Computed properties of SbTe2Se3 (Pm)

SbTe2Se3 was built from SbTe5 (P2/m) by replacing 60% of the Te by Se in an ordered pattern.

How was it computed?
The geometry is from r2SCAN (our DFT code, 500 eV cutoff) under symmetry constraints. Values from the hybrid HSE06 (our DFT code), PBEsol (our DFT code) and the machine-learned potential PET-OMAD-S follow a separate relaxation.

Computing times, on virtual CPUs of a shared AMD EPYC server
Method | k-points | One run
r2SCAN (our DFT code) | 7×10×5 | 2.2 min on 1 CPU
r2SCAN (VASP) | 7×10×5 | not given
PBEsol (our DFT code) | 7×10×5 | 82 s on 1 CPU
r2SCAN+SOC (our DFT code) | 7×10×5 | 2 min on 4 CPUs
r2SCAN-L (VASP) | 7×10×5 | not given
HSE06 (our DFT code) | 6×8×4 | 77 s on 6 CPUs
PET-OMAD-S | n/a | under 1 s on 1 CPU
One run is the wall time to compute the 6-atom cell from scratch, at fixed geometry with those k-points, plus any analysis of its bands, orbitals and charges, which differs between methods.

HSE06 tends to make a metal's bands too wide and its moments too large, so a GGA is often nearer to measurement. The density of states is a broadened average over interpolated bands, and can be 20% or more from the value at the Fermi level itself.

Where are the atoms?
{"space_group": "Pm (No. 6)", "abc_angstrom": [5.718, 4.033, 7.49], "angles": [90, 94.21, 90], "sites": [["Sb", "1a", 0.9928, 0, 0.0055], ["Te", "1b", 0.9979, 0.5, 0.5002], ["Se", "1a", 0.2571, 0, 0.342], ["Se", "1a", 0.7403, 0, 0.6617], ["Te", "1b", 0.3415, 0.5, 0.8612], ["Se", "1b", 0.6705, 0.5, 0.1293]]}

What does the calculation predict?
Formation energy (eV/atom): r2SCAN gives −0.032, HSE06 gives 0.014, PBEsol gives −0.068, PET-OMAD-S gives −0.089
Volume per atom (Å³): r2SCAN gives 28.70, HSE06 gives 29.18, PBEsol gives 26.88, PET-OMAD-S gives 26.45
Bulk modulus (GPa): PET-OMAD-S gives 45
Density of states within 0.4 eV of E_F (states/eV per atom): r2SCAN gives 0.42, HSE06 gives 0.34, PBEsol gives 0.44

It has no band gap in r2SCAN, and the states at the Fermi level are mainly Se p and Te p. It has none in HSE06 either.

What is known of its stability?
At 0 K, r2SCAN finds it unstable, with imaginary vibration at the zone centre (down to 49i cm⁻¹), though local-orbital LDA in the program CP2K finds no imaginary vibration at the zone centre.